Relaxed structures: AuGaTe2

In AuGaTe2, a fraction x of the Au atoms was replaced by Ag. Every composition used one cell of 8 atoms with 2 of these sites, and the atoms and the lattice relaxed.

AuGaTe2 (P1), relaxed in PBEsol (our DFT code):
8
Lattice="4.3424 -0.0516 -0.1418 -0.6725 7.2564 -0.1652 -1.4614 -3.5676 7.2235" pbc="T T T"
Te 0.291 4.585 0.026
Ga 2.369 5.728 1.092
Au -0.792 3.721 2.331
Te 3.18 -0.38 3.599
Te 1.492 2.857 3.657
Ga 1.101 -1.949 4.406
Au 2.157 3.427 6.558
Te 0.731 -2.168 6.983

AuGaTe2 (P1), relaxed in r2SCAN (our DFT code) (doubtful: it relaxed to a cell whose proportions differ from the given one's by over 8%):
8
Lattice="4.357 -0.0295 -0.0014 -0.6315 7.7302 0.0211 -1.2459 -3.5996 7.3874" pbc="T T T"
Au 0.01 -0.009 0.022
Te 0.376 5.217 0.181
Ga 2.446 6.082 1.48
Au 3.526 3.915 2.281
Te 1.396 3.191 3.747
Te 3.425 -0.586 3.829
Ga 1.34 -2.134 4.611
Te 1.022 -2.006 7.196

AuGaTe2 (P1), relaxed in r2SCAN-L (VASP) (doubtful: it relaxed to a cell whose proportions differ from the given one's by over 8%):
8
Lattice="4.3737 -0.0146 0.0155 -0.609 7.7475 0.0417 -1.2358 -3.5914 7.3791" pbc="T T T"
Au 0.016 0.021 0.028
Te 0.406 5.236 0.178
Ga 2.47 6.107 1.497
Au 3.558 3.916 2.303
Te 3.445 -0.582 3.831
Te 1.421 3.199 3.792
Ga 1.36 -2.136 4.625
Te 1.043 -1.941 7.209

AuGaTe2 (P1), relaxed in HSE06 (our DFT code) (doubtful: it relaxed to a cell whose proportions differ from the given one's by over 8%):
8
Lattice="4.3571 -0.0457 -0.0041 -0.6555 7.9242 0.0415 -1.2356 -3.6673 7.456" pbc="T T T"
Au -0.645 7.909 0.062
Te 0.334 5.409 0.242
Ga 2.414 6.255 1.53
Au 3.509 4.064 2.316
Te 1.371 3.32 3.744
Te 3.452 -0.681 3.88
Ga 1.367 -2.232 4.653
Te 1.038 -2.104 7.232

AuGaTe2 (P1), relaxed in HISS (our DFT code) (doubtful: it relaxed to a cell whose proportions differ from the given one's by over 8%):
8
Lattice="4.3386 -0.0327 0.0014 -0.6356 7.7267 -0.0207 -1.2313 -3.6363 7.4317" pbc="T T T"
Au 0.008 0.002 0.029
Te 0.356 5.248 0.198
Ga 2.427 6.082 1.473
Au 3.504 3.891 2.248
Te 1.376 3.185 3.699
Te 3.432 -0.646 3.863
Ga 1.363 -2.177 4.646
Te 1.026 -2.055 7.206

AgAuGa2Te4 (P1), relaxed in HSE06 (our DFT code) (doubtful: it relaxed to a cell whose proportions differ from the given one's by over 8%):
8
Lattice="4.3413 -0.0402 -0.0585 -0.6525 8.0151 0.0945 -1.3314 -3.6654 7.2311" pbc="T T T"
Te 0.269 5.319 0.24
Ga 2.383 6.3 1.418
Au -0.839 4.196 2.43
Te 3.379 -0.564 3.638
Te 1.42 3.508 3.882
Ga 1.307 -2.073 4.566
Ag 2.34 4.156 6.881
Te 0.888 -2.151 7.107

AgGaTe2 (P1), relaxed in PBEsol (our DFT code):
8
Lattice="4.2127 -0.3434 -0.1003 -1.2105 8.755 0.0217 -1.1062 -4.0172 6.4836" pbc="T T T"
Te 2.309 1.316 0.315
Ga 1.803 6.121 1.431
Ag 2.823 3.701 1.472
Te 0.776 4.214 3.319
Te -0.56 -0.539 3.374
Ga 1.466 -2.117 4.307
Ag 1.944 4.288 6.017
Te -1.426 2.035 6.327

AgGaTe2 (P1), relaxed in r2SCAN (our DFT code):
8
Lattice="4.2236 -0.2434 -0.1538 -0.9784 9.1119 -0.0387 -1.301 -4.2827 6.7946" pbc="T T T"
Te 2.412 1.526 0.159
Ag 3.021 3.841 1.434
Ga 1.872 6.323 1.504
Te 0.933 4.487 3.358
Te -0.748 -0.713 3.511
Ga 1.335 -2.214 4.46
Ag -2.107 4.78 6.357
Te -1.58 2.098 6.728

AgGaTe2 (P1), relaxed in HSE06 (our DFT code) (doubtful: it relaxed to a cell whose proportions differ from the given one's by over 8%):
8
Lattice="4.2069 -0.1494 -0.1965 -0.7651 9.2971 -0.1132 -1.4618 -4.4727 7.0369" pbc="T T T"
Te 2.436 1.652 0.014
Te -0.241 6.566 -0.019
Ag 3.293 3.817 1.385
Ga 1.938 6.502 1.515
Te 1.107 4.677 3.318
Te 3.278 -0.953 3.46
Ga 1.182 -2.272 4.56
Ag -2.005 4.788 6.585
